Relaxed structures: RuSi

The amount of Fe in RuSi was varied, by putting it in place of one Ru atom in cells of 64, 32 and 16 atoms. In each cell the atoms and the lattice relaxed.

Fe substituting for Ru in RuSi (P213), 3.12% Fe, relaxed in PBE:
{"group": "R3", "cell": {"a": 13.37, "c": 16.383}, "sites": [["Fe", "3a", 0, 0, 0.6853], ["Ru", "3a", 0, 0, 0.1851], ["Ru", "9b", 0, 0.4998, 0.6853], ["Ru", "9b", 0.0001, 0.5008, 0.1852], ["Ru", "9b", 0.0427, 0.3355, 0.7716], ["Ru", "9b", 0.0432, 0.8388, 0.7713], ["Ru", "9b", 0.0434, 0.3369, 0.2715], ["Ru", "9b", 0.0434, 0.8361, 0.2716], ["Ru", "9b", 0.1262, 0.1233, 0.9381], ["Ru", "9b", 0.1267, 0.1233, 0.4383], ["Ru", "9b", 0.1631, 0.7068, 0.7715], ["Ru", "9b", 0.1657, 0.7068, 0.2726], ["Si", "3a", 0, 0, 0.3311], ["Si", "3a", 0, 0, 0.8283], ["Si", "9b", 0.0003, 0.5002, 0.3311], ["Si", "9b", 0.0241, 0.6369, 0.0563], ["Si", "9b", 0.0248, 0.1374, 0.0563], ["Si", "9b", 0.0251, 0.6368, 0.556], ["Si", "9b", 0.0252, 0.1364, 0.5569], ["Si", "9b", 0.0285, 0.2202, 0.8898], ["Si", "9b", 0.03, 0.2215, 0.3897], ["Si", "9b", 0.1672, 0.8327, 0.1647], ["Si", "9b", 0.1899, 0.0501, 0.7227], ["Si", "9b", 0.1913, 0.4704, 0.8896]]}
